Crystal record: Ge5S4Se (C2/m)

This crystal was modelled from Pb5S4Se (C2/m) by replacing Pb by Ge.

The DFT code relaxed the cell in PBEsol, with the DFT code's soft PAW datasets, plane waves to 420 eV, Gaussian smearing of 0.02 eV. That geometry also served for the hybrid PBE0-1/3. A copy was also relaxed with the machine-learned potential PET-OMat-S and r2SCAN.

Computing times, on virtual CPUs of a shared AMD EPYC server
Method | k-points | One run
PBEsol | 8×8×8 | 76 s on 1 CPU
r2SCAN | 8×8×8 | 83 s on 2 CPUs
PBE0-1/3 | 4×4×4 | 85 s on 2 CPUs
PET-OMat-S | n/a | under 1 s on 1 CPU
One run is the wall time to compute the 10-atom cell from scratch, at fixed geometry with those k-points, plus any analysis of its bands, orbitals and charges, which differs between methods.

A machine-learned potential finds that this structure, once disturbed, distorts and gains at least 36 meV per atom. The formation energy's elemental references include the S8 molecule. PBE0-1/3 is a global hybrid on PBE, with a third of exact exchange in place of PBE0's quarter. PBE0-1/3 typically makes a semiconductor's gap 1.1 eV too wide. A review of the runs doubts the band gap from PBE0-1/3, as the k-mesh, or the interpolation on it, may be too coarse.

Property | PBEsol | PET-OMat-S | r2SCAN | PBE0-1/3
Band gap (eV) | 0.00 | n/a | 0.00 | 0.81
Formation energy (eV/atom) | −0.273 | −0.202 | −0.149 | n/a
Volume per atom (Å³) | 19.51 | 20.67 | 20.19 | n/a
Bulk modulus (GPa) | 70 | 57 | n/a | n/a
Shear modulus (GPa) | 52 | 34 | n/a | n/a
Debye temperature from elasticity (K) | 400 | 327 | n/a | n/a
Highest TO phonon at Γ (cm⁻¹) | 224 | 212 | n/a | n/a

It has no band gap in PBEsol.

The polar vibrations of monochalcogenides of Ge, Sn or Pb are sensitive to the pseudopotential, the basis and, with a narrow gap or none, the k-mesh. Under one functional, two programs can differ on them by tens of cm⁻¹, and even on whether the cell is stable, so a difference between methods needn't come from the functional. At 0 K, PBEsol finds it unstable, with imaginary vibration at the zone centre (down to 90i cm⁻¹).

data_Ge5S4Se
_symmetry_space_group_name_H-M 'C2/m'
_symmetry_Int_Tables_number 12
_cell_length_a 12.619
_cell_length_b 3.808
_cell_length_c 9.327
_cell_angle_alpha 90
_cell_angle_beta 119.47
_cell_angle_gamma 90
loop_
_atom_site_label
_atom_site_fract_x
_atom_site_fract_y
_atom_site_fract_z
S1 0.2014 0 0.2959
S2 0.4029 0 0.1023
Se1 0 0 0.5
Ge1 0 0 0
Ge2 0.7968 0 0.1946
Ge3 0.6025 0 0.3934